Relaxed structures: Ag3Cu3Sn2

The amount of Au in Ag3Cu3Sn2 was varied, by putting it in place of one Ag atom (site 1 of 2) in cells of 32 and 16 atoms. In each cell the atoms and the lattice relaxed.

Ag3Cu3Sn2 (Pmm2), relaxed in PBE (VASP):
{"group": "Pmm2", "cell": {"a": 4.561, "b": 5.93, "c": 5.075}, "sites": [["Ag", "1c", 0.5, 0, 0.3125], ["Ag", "2h", 0.5, 0.2573, 0.8409], ["Cu", "1b", 0, 0.5, 0.6729], ["Cu", "2g", 0, 0.2717, 0.1608], ["Sn", "1a", 0, 0, 0.6703], ["Sn", "1d", 0.5, 0.5, 0.3408]]}

Au substituting for Ag (site 1 of 2) in Ag3Cu3Sn2 (Pmm2), 8.33% Au, relaxed in PBE (VASP):
{"group": "Imm2", "cell": {"a": 9.111, "b": 11.795, "c": 10.233}, "sites": [["Ag", "2a", 0, 0, 0.596], ["Ag", "2b", 0, 0.5, 0.0964], ["Ag", "2b", 0, 0.5, 0.5911], ["Ag", "4d", 0, 0.1275, 0.332], ["Ag", "4d", 0, 0.1306, 0.8273], ["Ag", "4d", 0, 0.37, 0.3286], ["Ag", "4d", 0, 0.3733, 0.8287], ["Au", "2a", 0, 0, 0.0935], ["Cu", "8e", 0.2489, 0.1282, 0.1703], ["Cu", "8e", 0.2496, 0.2515, 0.911], ["Cu", "8e", 0.2497, 0.3581, 0.1696], ["Sn", "4c", 0.2486, 0, 0.9133], ["Sn", "4c", 0.2493, 0.5, 0.9222], ["Sn", "4d", 0, 0.2481, 0.0782], ["Sn", "4d", 0, 0.252, 0.5791]]}

Au substituting for Ag (site 1 of 2) in Ag3Cu3Sn2 (Pmm2), 16.7% Au, relaxed in PBE (VASP):
{"group": "Fmm2", "cell": {"a": 9.062, "b": 11.818, "c": 10.27}, "sites": [["Ag", "4a", 0, 0, 0.5934], ["Ag", "8c", 0, 0.1279, 0.3327], ["Ag", "8c", 0, 0.1297, 0.8254], ["Au", "4a", 0, 0, 0.097], ["Cu", "8b", 0.25, 0.25, 0.4104], ["Cu", "16e", 0.2492, 0.1353, 0.1697], ["Sn", "8c", 0, 0.2482, 0.0781], ["Sn", "8d", 0.2464, 0, 0.919]]}
